Computed properties of AuScTe2 (I-42d)

This crystal was modelled from AgInTe2 (I-42d) by replacing In by Sc, then replacing Ag by Au.

Structure relaxed by HSE06 in the program VASP. Also run on that structure: SCAN (GPAW). Relaxed separately: r2SCAN (VASP) and the machine-learned potential SevenNet-l3i5.

Computing times, on virtual CPUs of a shared Intel Xeon server
Method | k-points | One run
HSE06 (VASP) | 3×3×3 | not given
r2SCAN (VASP) | 5×5×5 | not given
SCAN (GPAW) | 5×5×5 | 29 min on 2 CPUs
HSEsol (VASP) | 3×3×3 | not given
SevenNet-l3i5 | n/a | under 1 s on 1 CPU
One run is the wall time to compute the 8-atom cell from scratch, at fixed geometry with those k-points, plus any analysis of its bands, orbitals and charges, which differs between methods. Semilocal runs correct the energies, forces and stresses of HSE06 (VASP) for a coarse k-mesh, and a single run's time leaves them out.

A machine-learned potential finds that this structure, once disturbed, distorts and gains at least 43 meV per atom. Spin-orbit coupling is left out of the properties listed below, though the crystal holds Te. The HSE06 k-mesh is coarse, which can put its gap about 0.05 eV off.

Tetragonal, I-42d (No. 122), with a = 6.357 Å, c = 13.131 Å
Au 4a (0, 0, 0)
Sc 4b (0, 0, 1/2)
Te 8d (1/4, 0.255, 0.3750)

Sc has 4 Te at 2.80 Å.

At 0 K, SevenNet-l3i5 finds a vibration that is very soft or unstable.

Property | Method and value
Band gap (eV) | HSE06 gives 1.75, r2SCAN gives 1.17, SCAN gives 1.10
Formation energy (eV/atom) | HSE06 gives −0.745, r2SCAN gives −0.709, SevenNet-l3i5 gives −0.597
Volume per atom (Å³) | HSE06 gives 33.16, r2SCAN gives 33.09, SevenNet-l3i5 gives 34.14
Bulk modulus (GPa) | SevenNet-l3i5 gives 50
Harmonic-mean electron mass (m_e) | r2SCAN gives 0.656
Harmonic-mean hole mass (m_e) | r2SCAN gives 1.04

In HSE06 the gap is indirect; the valence edge is mainly Te p and Au d.